Crystal record: MoAl2 (P2/m)

This crystal was derived from TiAl2 (P2/m; itself made from Al by substitution) by replacing Ti by Mo.

Our DFT code relaxed the cell in r2SCAN, with our DFT code's soft PAW datasets, plane waves to 500 eV, Gaussian smearing of 0.1 eV. That geometry also served for RPA@r2SCAN (VASP).

Computing times, on virtual CPUs of a shared AMD EPYC server
Method | k-points | One run
r2SCAN (our DFT code) | 8×13×5 | 50 s on 1 CPU
MS2 (GPAW) | 8×13×5 | not given
HSE06 (our DFT code) | 7×11×4 | 70 s on 2 CPUs
HSE03 (our DFT code) | 7×11×4 | 69 s on 2 CPUs
RPA@r2SCAN (VASP) | n/a | not given
PBEsol+DMFT (w2dynamics) | 12×8×6 | not given
One run is the wall time to compute the 6-atom cell from scratch, at fixed geometry with those k-points, plus any analysis of its bands, orbitals and charges, which differs between methods. The RPA's time for a cell covers about twenty starts of its program, on the primitive cell and several k-meshes, which count as one run. DMFT's k-points and times are for primitive cells, which can have fewer atoms, and one run covers its bands and all the iterations of its loop.

The RPA's numerical error is about 5 meV per atom in a crystal with a clear gap and 15 in one without, or at times three times that, so it doesn't resolve smaller differences. The plasma energy is the unscreened one, from the bands' slopes on the Fermi surface, which was sampled on a fine grid of its own, and not on the k-mesh. It is not the plasmon's energy, which is shifted by transitions between bands. Among metals that have been measured, Drude fits to optical data mostly come within 10% of such values for simple and noble metals. They are up to about 40% lower for transition metals and their compounds, and lower still for strongly correlated ones. The mean over directions is a root mean square. The product ρλ of resistivity and mean free path follows from the Fermi surface alone, which was sampled on a fine grid of its own, and not on the k-mesh. It assumes one mean free path λ for all electrons, and gives neither ρ nor λ by itself. The smaller it is, the less resistivity a thin film's or wire's surfaces add. As a guide to real films it is rough: among metals that have been measured, fits to resistivity against thickness match it for some, and are larger for most, at times tenfold. The mean over directions is a harmonic one.

{"space_group": "P2/m (No. 10)", "abc_angstrom": [4.905, 2.752, 6.79], "angles": [90, 92.94, 90], "sites": [["Al", "1e", 0.5, 0.5, 0], ["Al", "2n", 0.1753, 0.5, 0.6554], ["Al", "1a", 0, 0, 0], ["Mo", "2m", 0.321, 0, 0.3194]]}

Property | r2SCAN | RPA@r2SCAN
Formation energy (eV/atom) | −0.112 | −0.097
Volume per atom (Å³) | 15.26 | n/a
Drude plasma energy (mean over directions), in eV | 4.62 | n/a
Resistivity times mean free path, ρλ (mean over directions), in 10⁻¹⁶ Ω m² | 11.2 | n/a

It has no band gap in r2SCAN, and the states at the Fermi level are mainly Mo d. It has none in HSE06 or HSE03 either. Dynamical mean-field theory (PBEsol+DMFT in w2dynamics; U = 3.2 eV and J = 0.53 eV on Mo d) describes the paramagnet at 600 K. Such results depend on U and J. The paramagnet is a Fermi liquid. It has a mass enhancement of 1.1 and no large unscreened d moment.

At 0 K, PBEsol in our DFT code finds an imaginary vibration in a supercell of 180 atoms, which may only come from too few k-points.